Relaxed structures: BiFe2AlO6

Shear strain was applied to BiFe2AlO6 between [1-100] and [0001]. The strain is the decrease of the right angle between them, in hundredths of a radian. Indices refer to the conventional cell of the ordered crystal (R3). Only the atoms relaxed in the strained cells.

BiFe2AlO6 (R3), +1.2% shear strain between [1-100] and [0001], spin-polarized, relaxed in PBE (GPAW):
10
Lattice="-1.5486 -4.7239 -2.6332 3.0123 -4.6966 0 -1.5486 -4.7239 2.6332" pbc="T T T"
O -0.07 -6.44 -1.75
O -1.157 -8.645 -0.961
O 1.341 -8.629 -0.478
Bi -0.08 -14.091 0.001
Fe -0.067 -10.296 0
Al -0.044 -7.339 0
Fe -0.024 -3.018 0
O 1.49 -6.428 0.847
O -1.535 -6.439 0.904
O -0.333 -8.646 1.437

BiFe2AlO6 (R3), +2.4% shear strain between [1-100] and [0001], spin-polarized, relaxed in PBE (GPAW):
10
Lattice="-1.5769 -4.7331 -2.6332 2.984 -4.6784 0 -1.5769 -4.7331 2.6332" pbc="T T T"
O -0.107 -6.444 -1.751
O -1.208 -8.649 -0.958
O 1.295 -8.618 -0.479
Bi -0.161 -14.09 0.002
Fe -0.134 -10.297 0
Al -0.088 -7.339 0
Fe -0.048 -3.018 0
O 1.45 -6.42 0.847
O -1.573 -6.443 0.905
O -0.386 -8.652 1.433

BiFe2AlO6 (R3), +3.6% shear strain between [1-100] and [0001], spin-polarized, relaxed in PBE (GPAW):
10
Lattice="-1.6052 -4.7422 -2.6332 2.9556 -4.6601 0 -1.6052 -4.7422 2.6332" pbc="T T T"
O -0.144 -6.448 -1.752
O -1.259 -8.653 -0.956
O 1.25 -8.608 -0.48
Bi -0.241 -14.088 0.003
Fe -0.2 -10.298 0
Al -0.133 -7.34 0.001
Fe -0.072 -3.017 0
O 1.408 -6.413 0.848
O -1.61 -6.448 0.908
O -0.439 -8.659 1.43
